Relaxed structures: In7AlP8

One point defect at a time was put into In7AlP8: In vacancy (site 2 of 3); In vacancy (site 3 of 3); Li interstitial. The perfect cell has 32 atoms. Its lattice was held, and the atoms relaxed.

In7AlP8 (Fmm2), relaxed in r2SCAN+D4:
{"group": "Fmm2", "cell": {"a": 8.246, "b": 16.499, "c": 11.653}, "sites": [["Al", "4a", 0, 0, 0.4992], ["In", "4a", 0, 0, 0.0003], ["In", "8c", 0, 0.2459, 0.5001], ["In", "16e", 0.2499, 0.1227, 0.75], ["P", "8b", 0.25, 0.25, 0.1273], ["P", "8c", 0, 0.1164, 0.3792], ["P", "8c", 0, 0.1269, 0.8765], ["P", "8d", 0.2371, 0, 0.6173]]}

A neutral In vacancy (site 2 of 3) in In7AlP8 (Fmm2), 32-atom cell, relaxed in r2SCAN:
31
Lattice="8.2728 0 0 0 -8.2766 5.8447 0 -8.2766 -5.8447" pbc="T T T"
Al 4.154 -8.262 -5.799
In 8.197 -8.247 -5.777
P 2.148 -8.276 -4.461
P 6.066 -8.131 -4.374
In 6.197 -10.24 -2.955
In 2.068 -10.333 -2.916
In 2.073 -6.241 -2.877
P 4.333 -6.173 -1.646
P 8.188 -6.347 -1.495
P 8.272 -14.443 -1.432
P 4.152 -10.39 -1.431
P 8.254 -10.232 -1.397
P 8.252 -2.073 -1.436
In 4.177 -8.214 -0.084
In 8.263 -4.247 -0.053
In 4.164 -4.143 -0.085
Al 0.005 -8.248 -0.045
In 4.186 -12.49 0.083
In 8.186 -12.37 0.087
P 1.994 -8.254 1.336
P 6.315 -8.283 1.359
P 2.083 -4.149 1.442
P 2.053 -12.407 1.505
P 6.204 -4.123 1.468
P 6.178 -12.614 1.659
In 6.195 -10.378 2.883
In 2.072 -10.284 2.934
In 2.069 -6.237 2.917
In 6.201 -6.242 2.928
P 4.156 -10.197 4.445
P 4.129 -6.336 4.45

A neutral In vacancy (site 2 of 3) in In7AlP8 (Fmm2), 32-atom cell, relaxed in PBEsol:
31
Lattice="8.2369 0 0 0 -8.2376 5.8201 0 -8.2376 -5.8201" pbc="T T T"
Al 4.149 -8.219 -5.752
In 8.141 -8.207 -5.733
P 2.131 -8.235 -4.43
P 6.038 -8.018 -4.291
In 6.169 -10.181 -2.953
In 2.057 -10.297 -2.905
In 2.071 -6.212 -2.831
P 4.398 -6.142 -1.712
P 8.085 -6.309 -1.55
P 8.233 -14.376 -1.418
P 4.137 -10.346 -1.42
P 8.212 -10.198 -1.388
P 8.211 -2.056 -1.426
Al 0.001 -8.191 -0.066
In 4.165 -8.154 -0.11
In 8.227 -4.241 -0.071
In 4.153 -4.145 -0.111
In 4.18 -12.431 0.103
In 8.131 -12.319 0.11
P 1.993 -8.206 1.313
P 6.284 -8.249 1.348
P 2.079 -4.138 1.416
P 2.042 -12.35 1.512
P 6.177 -4.099 1.453
P 6.144 -12.632 1.717
In 6.167 -10.347 2.859
In 2.064 -10.221 2.921
In 2.059 -6.207 2.905
In 6.172 -6.212 2.914
P 4.144 -10.149 4.429
P 4.11 -6.301 4.436

A neutral In vacancy (site 2 of 3) in In7AlP8 (Fmm2), 32-atom cell, relaxed in r2SCAN+D4:
31
Lattice="8.246 0 0 0 -8.2495 5.8263 0 -8.2495 -5.8263" pbc="T T T"
Al 4.144 -8.233 -5.774
In 8.163 -8.219 -5.751
P 2.14 -8.25 -4.444
P 6.043 -8.083 -4.34
In 2.059 -10.304 -2.908
In 6.176 -10.202 -2.947
In 2.067 -6.222 -2.858
P 4.342 -6.153 -1.66
P 8.139 -6.327 -1.509
P 8.245 -14.398 -1.426
P 4.138 -10.36 -1.423
P 8.225 -10.203 -1.39
P 8.225 -2.063 -1.429
Al 0.003 -8.215 -0.051
In 4.166 -8.18 -0.091
In 8.234 -4.237 -0.061
In 4.154 -4.133 -0.092
In 4.176 -12.451 0.088
In 8.156 -12.332 0.092
P 1.989 -8.225 1.325
P 6.295 -8.258 1.353
P 2.077 -4.139 1.43
P 2.047 -12.367 1.505
P 6.184 -4.108 1.463
P 6.159 -12.592 1.669
In 6.175 -10.348 2.87
In 2.066 -10.244 2.923
In 2.063 -6.216 2.907
In 6.181 -6.22 2.919
P 4.145 -10.161 4.433
P 4.115 -6.316 4.437

A neutral In vacancy (site 3 of 3) in In7AlP8 (Fmm2), 32-atom cell, relaxed in r2SCAN:
31
Lattice="8.2728 0 0 0 -8.2766 5.8447 0 -8.2766 -5.8447" pbc="T T T"
P 2.183 -8.251 -4.447
P 6.09 -8.251 -4.447
In 2.088 -10.384 -3.002
In 6.185 -10.384 -3.002
In 2.131 -6.226 -2.83
In 6.142 -6.226 -2.83
P 0 -14.43 -1.49
P 4.136 -10.375 -1.475
P 0 -10.238 -1.465
P 0 -6.353 -1.39
P 0 -2.092 -1.431
P 4.136 -6.001 -1.271
P 4.136 -2.036 -1.278
In 0 -16.525 0.009
In 4.136 -12.483 0.009
In 0 -12.35 0.009
Al 0 -8.313 -0.01
In 4.136 -8.227 -0.047
In 0 -4.203 0.048
Al 4.136 -0.028 -0.014
P 2.23 -4.156 1.316
P 6.043 -4.156 1.316
P 1.977 -8.304 1.374
P 6.296 -8.304 1.374
P 2.07 -12.414 1.515
P 6.203 -12.414 1.515
In 2.084 -6.198 2.846
In 6.188 -6.198 2.846
In 2.133 -10.316 3
In 6.14 -10.316 3
P 4.136 -6.352 4.403

A neutral In vacancy (site 3 of 3) in In7AlP8 (Fmm2), 32-atom cell, relaxed in PBEsol:
31
Lattice="8.2369 0 0 0 -8.2376 5.8201 0 -8.2376 -5.8201" pbc="T T T"
P 2.172 -8.205 -4.42
P 6.065 -8.205 -4.42
In 2.083 -10.353 -3.011
In 6.154 -10.353 -3.011
In 2.137 -6.193 -2.795
In 6.1 -6.193 -2.795
P 4.118 -10.322 -1.477
P 0 -10.204 -1.481
P 0 -6.315 -1.371
P 0 -2.083 -1.415
P 4.118 -5.899 -1.205
P 4.118 -2.106 -1.213
In 4.118 -8.173 -0.059
In 0 -16.434 0.007
In 4.118 -12.426 0.006
In 0 -12.293 0.008
Al 0 -8.287 -0.009
Al 4.118 -0.042 -0.019
In 0 -4.18 0.081
P 2.295 -4.136 1.246
P 5.942 -4.136 1.246
P 1.978 -8.273 1.375
P 6.259 -8.273 1.375
P 2.061 -12.357 1.516
P 6.176 -12.357 1.516
In 2.08 -6.148 2.811
In 6.157 -6.148 2.811
In 2.139 -10.271 3.006
In 6.098 -10.271 3.006
P 0 -6.116 4.316
P 4.118 -6.323 4.373

A neutral In vacancy (site 3 of 3) in In7AlP8 (Fmm2), 32-atom cell, relaxed in r2SCAN+D4:
31
Lattice="8.246 0 0 0 -8.2495 5.8263 0 -8.2495 -5.8263" pbc="T T T"
P 2.176 -8.221 -4.432
P 6.07 -8.221 -4.432
In 2.083 -10.352 -3
In 6.163 -10.352 -3
In 2.128 -6.205 -2.814
In 6.118 -6.205 -2.814
P 0 -14.379 -1.494
P 4.123 -10.342 -1.472
P 0 -10.206 -1.466
P 0 -6.333 -1.38
P 0 -2.085 -1.423
P 4.123 -2.052 -1.253
P 4.123 -5.964 -1.25
In 0 -16.463 0.006
In 4.123 -12.443 0.009
In 0 -12.308 0.008
Al 0 -8.29 -0.007
In 4.123 -8.197 -0.048
Al 4.123 -0.03 -0.015
In 0 -4.189 0.055
P 2.246 -4.14 1.292
P 6 -4.14 1.292
P 1.973 -8.282 1.373
P 6.273 -8.282 1.373
P 2.062 -12.376 1.512
P 6.184 -12.376 1.512
In 2.081 -6.169 2.829
In 6.165 -6.169 2.829
In 2.131 -10.286 2.998
In 6.115 -10.286 2.998
P 4.123 -6.334 4.386

A neutral Li interstitial in In7AlP8 (Fmm2), 32-atom cell, relaxed in r2SCAN:
33
Lattice="8.2728 0 0 0 -8.2766 5.8447 0 -8.2766 -5.8447" pbc="T T T"
P 2.113 -8.19 -4.495
P 6.028 -8.21 -4.465
In 2.011 -10.24 -3.007
In 6.137 -10.247 -2.946
In 2.004 -6.188 -2.925
In 6.141 -6.187 -2.922
P 8.208 -14.419 -1.454
P 4.072 -6.08 -1.46
P 4.064 -10.315 -1.434
P 8.218 -10.14 -1.407
P 8.209 -6.279 -1.421
P 8.186 -2.044 -1.427
Al 4.081 -16.494 0
In 8.197 -16.501 0.013
In 4.109 -12.483 0
In 8.152 -12.343 -0.002
Li 2.025 -10.291 0.01
Al 8.193 -8.181 -0.011
In 4.118 -8.148 0.002
In 8.198 -4.153 0.007
In 4.083 -3.995 0.008
P 1.894 -8.21 1.372
P 6.265 -8.212 1.372
P 6.131 -12.353 1.507
P 1.998 -12.332 1.479
P 2.005 -4.091 1.47
P 6.139 -4.081 1.497
In 6.141 -10.237 2.915
In 2.013 -6.164 2.935
In 6.148 -6.186 2.912
In 1.998 -10.235 3.001
P 4.09 -10.134 4.446
P 4.085 -6.315 4.422

A neutral Li interstitial in In7AlP8 (Fmm2), 32-atom cell, relaxed in PBEsol:
33
Lattice="8.2369 0 0 0 -8.2376 5.8201 0 -8.2376 -5.8201" pbc="T T T"
P 2.1 -8.152 -4.473
P 6.006 -8.17 -4.444
In 2.003 -10.192 -2.989
In 6.112 -10.2 -2.937
In 1.997 -6.161 -2.909
In 6.114 -6.157 -2.91
P 4.055 -6.052 -1.452
P 8.172 -14.352 -1.447
P 4.051 -10.266 -1.43
P 8.18 -10.097 -1.406
P 8.173 -6.244 -1.419
P 8.15 -2.034 -1.422
Al 4.062 -16.417 0.001
In 8.162 -16.424 0.014
In 4.088 -12.423 0
In 8.119 -12.283 -0.001
Li 2.017 -10.246 0.011
In 4.098 -8.113 0.001
Al 8.158 -8.143 -0.011
In 8.164 -4.132 0.007
In 4.064 -3.975 0.007
P 1.89 -8.167 1.371
P 6.232 -8.174 1.369
P 1.989 -12.279 1.476
P 6.104 -12.295 1.5
P 1.996 -4.07 1.462
P 6.113 -4.063 1.488
In 6.115 -10.19 2.902
In 6.121 -6.157 2.9
In 2.004 -6.131 2.925
In 1.989 -10.187 2.984
P 4.072 -10.09 4.422
P 4.068 -6.282 4.4

A neutral Li interstitial in In7AlP8 (Fmm2), 32-atom cell, relaxed in r2SCAN+D4:
33
Lattice="8.246 0 0 0 -8.2495 5.8263 0 -8.2495 -5.8263" pbc="T T T"
P 2.106 -8.163 -4.481
P 6.009 -8.183 -4.45
In 2.004 -10.206 -2.996
In 6.118 -10.214 -2.934
In 1.996 -6.167 -2.914
In 6.122 -6.168 -2.912
P 4.058 -6.061 -1.455
P 8.182 -14.373 -1.45
P 4.051 -10.28 -1.43
P 8.191 -10.108 -1.404
P 8.182 -6.258 -1.417
P 8.159 -2.037 -1.422
Al 4.067 -16.44 0
In 8.17 -16.447 0.014
In 4.095 -12.441 -0.002
In 8.125 -12.303 -0.004
Li 2.018 -10.258 0.009
Al 8.167 -8.154 -0.012
In 4.105 -8.122 0.001
In 8.172 -4.14 0.006
In 4.07 -3.982 0.006
P 1.89 -8.183 1.368
P 6.244 -8.185 1.367
P 1.991 -12.291 1.474
P 6.111 -12.313 1.503
P 1.999 -4.078 1.465
P 6.119 -4.067 1.493
In 6.12 -10.203 2.907
In 6.128 -6.166 2.904
In 2.007 -6.144 2.928
In 1.992 -10.201 2.992
P 4.077 -10.101 4.432
P 4.072 -6.294 4.408
